Relaxed structures: Zr3CN2

In Zr3CN2, one N atom in 10 was replaced by B, O or Cl. All runs used one cell of 30 atoms, in which the atoms and the lattice relaxed.

B substituting for N in Zr3CN2 (I4/mmm), 1 in 10, relaxed in PBEsol (VASP):
{"group": "I4", "cell": {"a": 7.291, "c": 13.863}, "sites": [["B", "2a", 0, 0, 0.1322], ["C", "2a", 0, 0, 0.7988], ["C", "8c", 0.1007, 0.6985, 0.3012], ["N", "2a", 0, 0, 0.4691], ["N", "8c", 0.1008, 0.6974, 0.9668], ["N", "8c", 0.1012, 0.7031, 0.6319], ["Zr", "2a", 0, 0, 0.3024], ["Zr", "2a", 0, 0, 0.6347], ["Zr", "2a", 0, 0, 0.9653], ["Zr", "8c", 0.0995, 0.6975, 0.1341], ["Zr", "8c", 0.1004, 0.6999, 0.8], ["Zr", "8c", 0.1008, 0.699, 0.4653]]}

O substituting for N in Zr3CN2 (I4/mmm), 1 in 10, relaxed in PBEsol (VASP):
{"group": "I4", "cell": {"a": 7.258, "c": 13.83}, "sites": [["C", "2a", 0, 0, 0.8003], ["C", "8c", 0.0991, 0.7011, 0.2994], ["N", "2a", 0, 0, 0.4674], ["N", "8c", 0.0996, 0.7013, 0.9688], ["N", "8c", 0.1009, 0.6973, 0.6319], ["O", "2a", 0, 0, 0.1316], ["Zr", "2a", 0, 0, 0.303], ["Zr", "2a", 0, 0, 0.6348], ["Zr", "2a", 0, 0, 0.9606], ["Zr", "8c", 0.1008, 0.6996, 0.8004], ["Zr", "8c", 0.1022, 0.6987, 0.4644], ["Zr", "8c", 0.1069, 0.691, 0.1357]]}

Cl substituting for N in Zr3CN2 (I4/mmm), 1 in 10, relaxed in PBEsol (VASP):
{"group": "I4", "cell": {"a": 7.332, "c": 13.962}, "sites": [["C", "2a", 0, 0, 0.7965], ["C", "8c", 0.0991, 0.7004, 0.3], ["Cl", "2a", 0, 0, 0.1318], ["N", "2a", 0, 0, 0.4693], ["N", "8c", 0.0999, 0.7013, 0.9685], ["N", "8c", 0.1068, 0.6995, 0.6318], ["Zr", "2a", 0, 0, 0.3137], ["Zr", "2a", 0, 0, 0.6333], ["Zr", "2a", 0, 0, 0.9502], ["Zr", "8c", 0.1024, 0.699, 0.8002], ["Zr", "8c", 0.1068, 0.696, 0.4641], ["Zr", "8c", 0.1156, 0.6744, 0.1366]]}
